Relaxed structures: Ni8AgIn3

In Ni8AgIn3, every In atom was replaced by Al, Sn or Au. Each began in the structure of Ni8AgIn3, and the atoms and the lattice relaxed within its symmetry.

Ni8AgAu3 (P-6m2), held on the lattice of Ni8AgIn3, spin-polarized, relaxed in PBEsol (VASP):
{"group": "P-6m2", "cell": {"a": 4.25, "c": 10.156}, "sites": [["Ag", "1b", 0, 0, 0.5], ["Au", "1a", 0, 0, 0], ["Au", "2h", "1/3", "2/3", 0.252], ["Ni", "1c", "1/3", "2/3", 0], ["Ni", "1d", "1/3", "2/3", 0.5], ["Ni", "2g", 0, 0, 0.249], ["Ni", "2i", "2/3", "1/3", 0.1256], ["Ni", "2i", "2/3", "1/3", 0.375]]}
